Relaxed structures: Y3PSe2

Films of Y3PSe2 were cut with (10-10) or (11-20) faces. Each has the bulk's composition, and bare surfaces. Indices refer to the conventional cell of the ordered crystal (P-3m1). On the cubic axes of the simpler crystal in which P and Se aren't told apart, (10-10) is of the type {211} and (11-20) is of the type {110}. The in-plane lattice was held at the bulk's, and all atoms relaxed.

Y3PSe2 (P-3m1), relaxed in PBEsol:
{"group": "P-3m1", "cell": {"a": 3.995, "c": 9.861}, "sites": [["P", "1b", 0, 0, 0.5], ["Se", "2d", "1/3", "2/3", 0.8311], ["Y", "1a", 0, 0, 0], ["Y", "2d", "1/3", "2/3", 0.3474]]}

Y3PSe2 (P-3m1), relaxed in r2SCAN+D3(BJ):
{"group": "P-3m1", "cell": {"a": 4.023, "c": 9.938}, "sites": [["P", "1b", 0, 0, 0.5], ["Se", "2d", "1/3", "2/3", 0.8317], ["Y", "1a", 0, 0, 0], ["Y", "2d", "1/3", "2/3", 0.3482]]}

The (10-10) surface of Y3PSe2 (P-3m1), 13.8 Å film, relaxed in r2SCAN:
24
Lattice="4.044 0 0 0 9.9939 0 0 0 25.6846" pbc="T T F"
Se 0 8.378 6.42
Y 0 3.332 6.634
Y 2.022 9.908 7.43
P 2.022 4.902 7.534
Y 0 6.508 8.63
Se 0 1.623 8.807
Se 2.022 8.331 9.883
Y 2.022 3.463 9.956
P 0 5.02 11.061
Y 0 9.992 11.083
Se 2.022 1.676 12.284
Y 2.022 6.49 12.262
Y 0 3.504 13.423
Se 0 8.318 13.401
Y 2.022 0.001 14.602
P 2.022 4.974 14.623
Y 0 6.531 15.729
Se 0 1.663 15.802
Se 2.022 8.371 16.878
Y 2.022 3.486 17.055
P 0 5.092 18.15
Y 0 0.086 18.255
Y 2.022 6.662 19.051
Se 2.022 1.616 19.265

The (10-10) surface of Y3PSe2 (P-3m1), 13.8 Å film, relaxed in PBEsol:
24
Lattice="3.9945 0 0 0 9.8612 0 0 0 25.6846" pbc="T T F"
Se 0 8.256 6.478
Y 0 3.316 6.717
P 1.997 4.858 7.586
Y 1.997 9.739 7.556
Y 0 6.433 8.707
Se 0 1.61 8.837
Se 1.997 8.199 9.932
Y 1.997 3.4 9.984
Y 0 0.004 11.1
P 0 4.948 11.085
Se 1.997 1.658 12.289
Y 1.997 6.416 12.272
Y 0 3.445 13.412
Se 0 8.203 13.396
P 1.997 4.913 14.6
Y 1.997 9.858 14.584
Y 0 6.461 15.701
Se 0 1.662 15.752
Se 1.997 8.252 16.848
Y 1.997 3.428 16.977
Y 0 0.122 18.128
P 0 5.003 18.098
Y 1.997 6.545 18.968
Se 1.997 1.605 19.207

The (10-10) surface of Y3PSe2 (P-3m1), 13.8 Å film, relaxed in r2SCAN+D3(BJ):
24
Lattice="4.0236 0 0 0 9.9352 0 0 0 25.6846" pbc="T T F"
Se 0 8.317 6.429
Y 0 3.308 6.64
Y 2.012 9.846 7.447
P 2.012 4.874 7.549
Y 0 6.472 8.649
Se 0 1.612 8.818
Se 2.012 8.279 9.894
Y 2.012 3.437 9.966
P 0 4.989 11.068
Y 0 9.933 11.093
Se 2.012 1.668 12.284
Y 2.012 6.458 12.265
Y 0 3.477 13.419
Se 0 8.267 13.4
Y 2.012 0.002 14.592
P 2.012 4.946 14.616
Y 0 6.498 15.719
Se 0 1.656 15.791
Se 2.012 8.323 16.867
Y 2.012 3.463 17.035
P 0 5.061 18.135
Y 0 0.089 18.237
Y 2.012 6.627 19.044
Se 2.012 1.618 19.256

The (11-20) surface of Y3PSe2 (P-3m1), 8.0 Å film, relaxed in r2SCAN:
24
Lattice="9.9939 0 0 0 7.0044 0 0 0 18.9919" pbc="T T F"
Se 1.65 1.173 6.345
Se 8.344 5.832 6.345
P 4.997 3.502 6.393
Y 6.566 1.24 6.725
Y 0 3.502 6.708
Y 3.428 5.764 6.725
Y 0 0 8.385
Y 3.462 2.336 8.405
Y 6.532 4.668 8.405
P 4.997 0 8.503
Se 8.316 2.345 8.569
Se 1.678 4.659 8.569
Se 1.678 1.157 10.423
Se 8.316 5.847 10.423
P 4.997 3.502 10.489
Y 6.532 1.166 10.587
Y 0 3.502 10.607
Y 3.462 5.838 10.587
Y 0 0 12.284
Y 3.428 2.262 12.267
Y 6.566 4.742 12.267
P 4.997 0 12.599
Se 8.344 2.329 12.647
Se 1.65 4.675 12.647

The (11-20) surface of Y3PSe2 (P-3m1), 8.0 Å film, relaxed in PBEsol:
24
Lattice="9.8612 0 0 0 6.9187 0 0 0 18.9919" pbc="T T F"
Se 1.631 1.16 6.363
P 4.931 3.459 6.415
Se 8.23 5.759 6.363
Y 6.482 1.212 6.757
Y 0 3.459 6.758
Y 3.379 5.707 6.757
Y 0 0 8.399
Y 3.404 2.308 8.417
Y 6.457 4.61 8.417
P 4.931 0 8.53
Se 8.196 2.312 8.587
Se 1.665 4.606 8.587
Se 1.665 1.147 10.405
Se 8.196 5.772 10.405
P 4.931 3.459 10.462
Y 6.457 1.151 10.575
Y 0 3.459 10.593
Y 3.404 5.768 10.575
Y 0 0 12.233
Y 3.379 2.248 12.235
Y 6.482 4.671 12.235
P 4.931 0 12.576
Se 8.23 2.3 12.629
Se 1.631 4.619 12.629

The (11-20) surface of Y3PSe2 (P-3m1), 8.0 Å film, relaxed in r2SCAN+D3(BJ):
24
Lattice="9.9352 0 0 0 6.9691 0 0 0 18.9919" pbc="T T F"
Se 1.642 1.165 6.342
Se 8.294 5.804 6.342
P 4.968 3.485 6.393
Y 6.533 1.231 6.722
Y 0 3.485 6.702
Y 3.403 5.739 6.722
Y 0 0 8.389
Y 3.438 2.324 8.409
Y 6.497 4.645 8.409
P 4.968 0 8.506
Se 8.268 2.334 8.572
Se 1.668 4.635 8.572
Se 1.668 1.15 10.42
Se 8.268 5.819 10.42
P 4.968 3.485 10.486
Y 6.497 1.161 10.583
Y 0 3.485 10.603
Y 3.438 5.809 10.583
Y 0 0 12.29
Y 3.403 2.254 12.27
Y 6.533 4.715 12.27
P 4.968 0 12.599
Se 8.294 2.32 12.65
Se 1.642 4.649 12.65
